Relaxed structures: Mg2SiSe4

In Mg2SiSe4, a fraction x of the Si atoms was replaced by Ge. Every composition used one cell of 14 atoms with 2 of these sites, and the atoms and the lattice relaxed.

Mg2SiSe4 (Fd-3m), relaxed in r2SCAN (VASP):
{"group": "Fd-3m", "origin": 2, "cell": {"a": 10.738}, "sites": [["Mg", "16c", 0, 0, 0], ["Se", "32e", 0.0007, 0.0007, 0.7493], ["Si", "8b", 0.125, 0.125, 0.625]]}

Mg2SiSe4 (Fd-3m), relaxed in CAM-B3LYP (VASP):
{"group": "Fd-3m", "origin": 2, "cell": {"a": 10.737}, "sites": [["Mg", "16c", 0, 0, 0], ["Se", "32e", 0.0007, 0.0007, 0.7493], ["Si", "8b", 0.125, 0.125, 0.625]]}

Mg2SiSe4 (Fd-3m), relaxed in HSE06 (VASP):
{"group": "Fd-3m", "origin": 2, "cell": {"a": 10.725}, "sites": [["Mg", "16c", 0, 0, 0], ["Se", "32e", 0.0008, 0.0008, 0.7492], ["Si", "8b", 0.125, 0.125, 0.625]]}

Mg4SiGeSe8 (F-43m), relaxed in PBEsol (VASP):
{"group": "F-43m", "cell": {"a": 10.786}, "sites": [["Ge", "4a", 0, 0, 0], ["Mg", "16e", 0.1244, 0.1244, 0.3756], ["Se", "16e", 0.1257, 0.1257, 0.6257], ["Se", "16e", 0.1289, 0.1289, 0.1289], ["Si", "4d", 0.25, 0.25, 0.75]]}

Mg4SiGeSe8 (F-43m), relaxed in CAM-B3LYP (VASP):
{"group": "F-43m", "cell": {"a": 10.793}, "sites": [["Ge", "4a", 0, 0, 0], ["Mg", "16e", 0.1241, 0.1241, 0.3759], ["Se", "16e", 0.1261, 0.1261, 0.6261], ["Se", "16e", 0.1274, 0.1274, 0.1274], ["Si", "4d", 0.25, 0.25, 0.75]]}

Mg4SiGeSe8 (F-43m), relaxed in HSE06 (VASP):
{"group": "F-43m", "cell": {"a": 10.785}, "sites": [["Ge", "4a", 0, 0, 0], ["Mg", "16e", 0.124, 0.124, 0.376], ["Se", "16e", 0.1263, 0.1263, 0.6263], ["Se", "16e", 0.1275, 0.1275, 0.1275], ["Si", "4d", 0.25, 0.25, 0.75]]}

Mg2GeSe4 (Fd-3m), relaxed in CAM-B3LYP (VASP):
{"group": "Fd-3m", "origin": 2, "cell": {"a": 10.854}, "sites": [["Ge", "8b", 0.125, 0.125, 0.625], ["Mg", "16c", 0, 0, 0], ["Se", "32e", 0.0022, 0.0022, 0.2478]]}
